Relaxed structures: LiMoO2

In LiMoO2, every O atom was replaced by C, N, S or Se. Each began in the structure of LiMoO2, and the atoms and the lattice relaxed within its symmetry.

LiMoC2 (R-3m), relaxed in r2SCAN (VASP):
{"group": "R-3m", "cell": {"a": 3.09, "c": 15.317}, "sites": [["C", "6c", 0, 0, 0.2606], ["Li", "3b", 0, 0, 0.5], ["Mo", "3a", 0, 0, 0]]}

LiMoC2 (R-3m), relaxed in PBEsol (VASP):
{"group": "R-3m", "cell": {"a": 3.064, "c": 15.181}, "sites": [["C", "6c", 0, 0, 0.2596], ["Li", "3b", 0, 0, 0.5], ["Mo", "3a", 0, 0, 0]]}

LiMoN2 (R-3m), unstable to distortion according to a learned potential, relaxed in r2SCAN (VASP):
{"group": "R-3m", "cell": {"a": 2.952, "c": 15.308}, "sites": [["Li", "3b", 0, 0, 0.5], ["Mo", "3a", 0, 0, 0], ["N", "6c", 0, 0, 0.2566]]}

LiMoN2 (R-3m), unstable to distortion according to a learned potential, relaxed in PBEsol (VASP):
{"group": "R-3m", "cell": {"a": 2.927, "c": 15.298}, "sites": [["Li", "3b", 0, 0, 0.5], ["Mo", "3a", 0, 0, 0], ["N", "6c", 0, 0, 0.2561]]}

LiMoS2 (R-3m), unstable to distortion according to a learned potential, relaxed in PBEsol (VASP):
{"group": "R-3m", "cell": {"a": 3.228, "c": 19.784}, "sites": [["Li", "3b", 0, 0, 0.5], ["Mo", "3a", 0, 0, 0], ["S", "6c", 0, 0, 0.2532]]}

LiMoSe2 (R-3m), unstable to distortion according to a learned potential, relaxed in PBEsol (VASP) (doubtful: it relaxed to a cell whose proportions differ from the given one's by over 8%):
{"group": "R-3m", "cell": {"a": 3.324, "c": 21.495}, "sites": [["Li", "3b", 0, 0, 0.5], ["Mo", "3a", 0, 0, 0], ["Se", "6c", 0, 0, 0.2538]]}

LiMoN2 (R-3m), held on the lattice of LiMoO2, relaxed in r2SCAN (VASP):
{"group": "R-3m", "cell": {"a": 2.773, "c": 16.059}, "sites": [["Li", "3b", 0, 0, 0.5], ["Mo", "3a", 0, 0, 0], ["N", "6c", 0, 0, 0.2548]]}

LiMoN2 (R-3m), held on the lattice of LiMoO2, relaxed in PBEsol (VASP):
{"group": "R-3m", "cell": {"a": 2.761, "c": 16.036}, "sites": [["Li", "3b", 0, 0, 0.5], ["Mo", "3a", 0, 0, 0], ["N", "6c", 0, 0, 0.2546]]}
